CaAu2Zn2Ga2 (R-3m)

The starting structure is a calculated one from the Alexandria database (agm004551368).

r2SCAN: meta-GGA DFT (VASP), gave the structure
PET-OMat-S: machine-learned potential, relaxed for itself

Computing times, on virtual CPUs of a shared Intel Xeon server
Method | k-points | One run
r2SCAN (VASP) | 10×10×10 | not given
r2SCAN (GPAW) | 10×10×10 | 22 min on 8 CPUs
mBEEF (VASP) | 10×10×10 | not given
PET-OMat-S | n/a | under 1 s on 1 CPU
One run is the wall time to compute the 7-atom cell from scratch, at fixed geometry with those k-points, plus any analysis of its bands, orbitals and charges, which differs between methods.

The density of states is a broadened average over interpolated bands, and can be 20% or more from the value at the Fermi level itself. The k-mesh alone can make changes of about 3% in the density of states, so its trend here is hardly resolved.

The crystal is trigonal (R-3m). Its primitive cell in extended XYZ format, in Å:
7
Lattice="-4.3698 0 0 -2.1849 -3.7844 0 2.1849 1.2615 8.1419" pbc="T T T"
Ca 0 0 0
Zn 0 0 3.303
Zn -4.37 -2.523 4.839
Ga -2.185 -1.261 1.924
Ga -2.185 -1.261 6.218
Au 0 0 5.955
Au -4.37 -2.523 2.187

Property | r2SCAN | PET-OMat-S
Formation energy (eV/atom) | −0.411 | −0.384
Bulk modulus (GPa) | n/a | 66
Density of states within 0.4 eV of E_F (states/eV per atom) | 0.34 | n/a

At 0 K, PET-OMat-S finds no imaginary vibration in a supercell of 28 atoms.